Relaxed structures: Ga2Al2PAs3

In Ga2Al2PAs3, every As atom was replaced by N or Sb. Each began in the structure of Ga2Al2PAs3, and the atoms and the lattice relaxed within its symmetry.

Ga2Al2PAs3 (Pmm2), relaxed in r2SCAN+D3(BJ)-ATM:
{"group": "Pmm2", "cell": {"a": 3.962, "b": 7.924, "c": 5.594}, "sites": [["Al", "2g", 0, 0.2434, 0.9958], ["As", "1b", 0, 0.5, 0.7512], ["As", "2h", 0.5, 0.2463, 0.2496], ["Ga", "1c", 0.5, 0, 0.5118], ["Ga", "1d", 0.5, 0.5, 0.4964], ["P", "1a", 0, 0, 0.75]]}

Ga2Al2PN3 (Pmm2), relaxed in r2SCAN:
{"group": "Pmm2", "cell": {"a": 3.307, "b": 6.758, "c": 4.598}, "sites": [["Al", "2g", 0, 0.2835, 0.0259], ["Ga", "1c", 0.5, 0, 0.4255], ["Ga", "1d", 0.5, 0.5, 0.5225], ["N", "1b", 0, 0.5, 0.7663], ["N", "2h", 0.5, 0.2732, 0.2402], ["P", "1a", 0, 0, 0.7535]]}

Ga2Al2PN3 (Pmm2), relaxed in PBEsol:
{"group": "Pmm2", "cell": {"a": 3.303, "b": 6.763, "c": 4.596}, "sites": [["Al", "2g", 0, 0.2838, 0.0264], ["Ga", "1c", 0.5, 0, 0.4225], ["Ga", "1d", 0.5, 0.5, 0.5231], ["N", "1b", 0, 0.5, 0.7653], ["N", "2h", 0.5, 0.2735, 0.2412], ["P", "1a", 0, 0, 0.754]]}

Ga2Al2PN3 (Pmm2), relaxed in r2SCAN+D3(BJ)-ATM:
{"group": "Pmm2", "cell": {"a": 3.299, "b": 6.742, "c": 4.584}, "sites": [["Al", "2g", 0, 0.2836, 0.026], ["Ga", "1c", 0.5, 0, 0.4249], ["Ga", "1d", 0.5, 0.5, 0.5227], ["N", "1b", 0, 0.5, 0.7661], ["N", "2h", 0.5, 0.2733, 0.2403], ["P", "1a", 0, 0, 0.7536]]}

Ga2Al2PSb3 (Pmm2), relaxed in r2SCAN+D3(BJ)-ATM:
{"group": "Pmm2", "cell": {"a": 4.215, "b": 8.44, "c": 5.941}, "sites": [["Al", "2g", 0, 0.2283, 0.9858], ["Ga", "1c", 0.5, 0, 0.5349], ["Ga", "1d", 0.5, 0.5, 0.4891], ["P", "1a", 0, 0, 0.7499], ["Sb", "1b", 0, 0.5, 0.7515], ["Sb", "2h", 0.5, 0.2391, 0.2515]]}

Ga2Al2PSb3 (Pmm2), held on the lattice of Ga2Al2PAs3, relaxed in r2SCAN:
{"group": "Pmm2", "cell": {"a": 3.976, "b": 7.953, "c": 5.615}, "sites": [["Al", "2g", 0, 0.2275, 0.9844], ["Ga", "1c", 0.5, 0, 0.5405], ["Ga", "1d", 0.5, 0.5, 0.4874], ["P", "1a", 0, 0, 0.7444], ["Sb", "1b", 0, 0.5, 0.755], ["Sb", "2h", 0.5, 0.2374, 0.252]]}

Ga2Al2PSb3 (Pmm2), held on the lattice of Ga2Al2PAs3, relaxed in PBEsol:
{"group": "Pmm2", "cell": {"a": 3.971, "b": 7.943, "c": 5.607}, "sites": [["Al", "2g", 0, 0.2271, 0.9842], ["Ga", "1c", 0.5, 0, 0.5416], ["Ga", "1d", 0.5, 0.5, 0.487], ["P", "1a", 0, 0, 0.7433], ["Sb", "1b", 0, 0.5, 0.7553], ["Sb", "2h", 0.5, 0.2368, 0.2522]]}

Ga2Al2PSb3 (Pmm2), held on the lattice of Ga2Al2PAs3, relaxed in r2SCAN+D3(BJ)-ATM:
{"group": "Pmm2", "cell": {"a": 3.962, "b": 7.924, "c": 5.594}, "sites": [["Al", "2g", 0, 0.2274, 0.9843], ["Ga", "1c", 0.5, 0, 0.5409], ["Ga", "1d", 0.5, 0.5, 0.4873], ["P", "1a", 0, 0, 0.744], ["Sb", "1b", 0, 0.5, 0.7553], ["Sb", "2h", 0.5, 0.2372, 0.252]]}
